Crystal record: SrAuAl (Pnma)

SrAuAl was built from CaAuAl (Pnma) by replacing Ca by Sr.

VASP relaxed the cell in r2SCAN, with PBE PAW potentials (Al, Sr_sv, Au), a 520 eV cutoff, Gaussian smearing of 0.1 eV. A copy was also relaxed with PBEsol (VASP) and the machine-learned potential MACE-MPA-0.

Computing times, on virtual CPUs of a shared AMD EPYC server
Method | k-points | One run
r2SCAN (VASP) | 4×7×4 | not given
r2SCAN (GPAW) | 4×7×4 | 14 min on 8 CPUs
PBEsol (VASP) | 4×7×4 | not given
rMS-RPBEl (VASP) | 4×7×4 | not given
MACE-MPA-0 | n/a | under 1 s on 1 CPU
One run is the wall time to compute the 12-atom cell from scratch, at fixed geometry with those k-points, plus any analysis of its bands, orbitals and charges, which differs between methods.

The density of states is a broadened average over interpolated bands, and can be 20% or more from the value at the Fermi level itself.

The crystal is orthorhombic (Pnma). Its primitive cell in fractional coordinates:
a, b, c = 7.637, 4.703, 7.876 Å; α, β, γ = 90°, 90°, 90°
Al 0.6492 0.25 0.0703
Al 0.3508 0.75 0.9297
Al 0.8508 0.75 0.5703
Al 0.1492 0.25 0.4297
Sr 0.5163 0.25 0.6786
Sr 0.4837 0.75 0.3214
Sr 0.9837 0.75 0.1786
Sr 0.0163 0.25 0.8214
Au 0.8014 0.25 0.3869
Au 0.1986 0.75 0.6131
Au 0.6986 0.75 0.8869
Au 0.3014 0.25 0.1131

At 0 K, MACE-MPA-0 finds no imaginary vibration in a supercell of 24 atoms.

Property | r2SCAN | PBEsol | MACE-MPA-0
Formation energy (eV/atom) | −0.663 | −0.621 | −0.602
Volume per atom (Å³) | 23.58 | 22.95 | 24.14
Bulk modulus (GPa) | n/a | n/a | 47
Density of states within 0.4 eV of E_F (states/eV per atom) | 0.43 | 0.49 | n/a

It has no band gap in r2SCAN.